Relaxed structures: AuAg5

In AuAg5, a fraction x of the Au atoms was replaced by Pt. Every composition used one cell of 12 atoms with 2 of these sites, and the atoms and the lattice relaxed.

AuAg5 (Pm), relaxed in PBEsol (GPAW):
{"group": "Pm", "cell": {"a": 2.876, "b": 4.724, "c": 7.545, "beta": 100.82}, "sites": [["Ag", "1a", 0.3325, 0, 0.6658], ["Ag", "1a", 0.666, 0, 0.3309], ["Ag", "1a", 0.9997, 0, 0.9991], ["Ag", "1b", 0.1087, 0.5, 0.2166], ["Ag", "1b", 0.4428, 0.5, 0.8853], ["Au", "1b", 0.7745, 0.5, 0.5507]]}

PtAg5 (Pm), relaxed in PBEsol (GPAW):
{"group": "Pm", "cell": {"a": 2.853, "b": 4.667, "c": 7.484, "beta": 100.68}, "sites": [["Ag", "1a", 0.3266, 0, 0.6581], ["Ag", "1a", 0.6639, 0, 0.3304], ["Ag", "1a", 0.9959, 0, 0.9964], ["Ag", "1b", 0.1148, 0.5, 0.2237], ["Ag", "1b", 0.4435, 0.5, 0.8842], ["Pt", "1b", 0.7795, 0.5, 0.5556]]}
